Crystal record: Ca3TlCd2 (P-3m1)

Ca3TlCd2 was derived from CaTl (Pm-3m) by replacing 66.7% of the Tl by Cd in an ordered pattern.

How was it computed?
The geometry is from PBEsol (Quantum ESPRESSO, 45 Ry cutoff) under symmetry constraints. Values from the machine-learned potential PET-OMAD-S follow a separate relaxation.

Computing times, on virtual CPUs of a shared Intel Xeon server
Method | k-points | One run
PBEsol (Quantum ESPRESSO) | 8×8×5 | 2.9 min on 2 CPUs
PET-OMAD-S | n/a | under 1 s on 1 CPU
One run is the wall time to compute the 6-atom cell from scratch, at fixed geometry with those k-points, plus any analysis of its bands, orbitals and charges, which differs between methods.

PBEsol: This metal's shear constants change too much with the k-mesh or smearing to give. The thermal expansion is from quasi-harmonic theory to first order, for the perfect crystal. Against 85 measured crystals, PBEsol's mean coefficient was typically 8% off in insulators and 12% in metals, mostly too low, and one time in ten a quarter off or more. The phonons were computed in supercells, with k-meshes of their own and a smearing of 0.3 eV. The learned potential's expansion is only a rough guide: typically 10% off PBEsol's, and at times a third or more. A metal's electrons add a small part, which the learned potential leaves out. The heat capacity is that of harmonic phonons and any free electrons at the static lattice, with the work of expansion. Against 97 measured crystals, PBEsol's heat capacity was typically 1.5% off, and one time in ten 5% or more.

Where are the atoms?
The crystal is trigonal (P-3m1). Its primitive cell in extended XYZ format, in Å:
6
Lattice="3.7775 0 3.7775 0 3.7775 3.7775 -3.7879 -3.7879 3.7879" pbc="T T T"
Ca 0 0 0
Ca -0.004 -0.004 3.782
Ca -0.006 -0.006 7.561
Cd -1.905 -1.905 5.683
Cd 1.895 1.895 5.66
Tl -1.894 -1.894 1.894

What does the calculation predict?
Property | PBEsol | PET-OMAD-S
Formation energy (eV/atom) | −0.420 | n/a
Volume per atom (Å³) | 27.03 | 27.12
Mean linear thermal expansion coefficient at 300 K (10⁻⁶/K) | 19.8 | 20.3
Heat capacity at constant pressure at 300 K (J/(K·mol of atoms)) | 25.3 | 24.9

It has no band gap in PBEsol, and the states at the Fermi level are mainly Cd p and Ca d.

What is known of its stability?
At 0 K, PBEsol finds no imaginary vibration at the zone centre. Its PBEsol energy of mixing from CaTl and CaCd in the Pm-3m structure is −10 meV/atom.